Relaxed structures: IrSbTe

In IrSbTe, a fraction x of the Te atoms was replaced by S. Every composition used one cell of 12 atoms with 4 of these sites, and the atoms and the lattice relaxed.

Ir4Sb4Te3S (R3), relaxed in PBEsol (VASP):
{"group": "R3", "cell": {"a": 8.887, "c": 11.086}, "sites": [["Ir", "3a", 0, 0, 0], ["Ir", "9b", 0.0081, 0.5046, 0.0012], ["S", "3a", 0, 0, 0.3803], ["Sb", "3a", 0, 0, 0.6185], ["Sb", "9b", 0.0076, 0.7554, 0.1248], ["Te", "9b", 0.0836, 0.4166, 0.5411]]}

Ir4Sb4Te3S (R3), relaxed in r2SCAN (VASP):
{"group": "R3", "cell": {"a": 8.973, "c": 11.121}, "sites": [["Ir", "3a", 0, 0, 0.0012], ["Ir", "9b", 0.0041, 0.5031, 0.0003], ["S", "3a", 0, 0, 0.3815], ["Sb", "3a", 0, 0, 0.6173], ["Sb", "9b", 0.0055, 0.7541, 0.1251], ["Te", "9b", 0.0008, 0.2499, 0.8746]]}

Ir2Sb2TeS (P21), relaxed in PBEsol (VASP):
{"group": "P2_1", "cell": {"a": 6.229, "b": 6.234, "c": 6.239, "beta": 91.76}, "sites": [["Ir", "2a", 0.0014, 0.4923, 0.2634], ["Ir", "2a", 0.4873, 0.5046, 0.7469], ["S", "2a", 0.1189, 0.618, 0.6307], ["Sb", "2a", 0.1212, 0.8773, 0.134], ["Sb", "2a", 0.3665, 0.1303, 0.6142], ["Te", "2a", 0.376, 0.3776, 0.1243]]}

Ir2Sb2TeS (P21), relaxed in r2SCAN (VASP):
{"group": "P2_1", "cell": {"a": 6.275, "b": 6.286, "c": 6.287, "beta": 91.28}, "sites": [["Ir", "2a", 0.0007, 0.4955, 0.2587], ["Ir", "2a", 0.4921, 0.5025, 0.747], ["S", "2a", 0.1189, 0.6169, 0.632], ["Sb", "2a", 0.1195, 0.8789, 0.1348], ["Sb", "2a", 0.3687, 0.1289, 0.6167], ["Te", "2a", 0.3772, 0.3774, 0.1251]]}
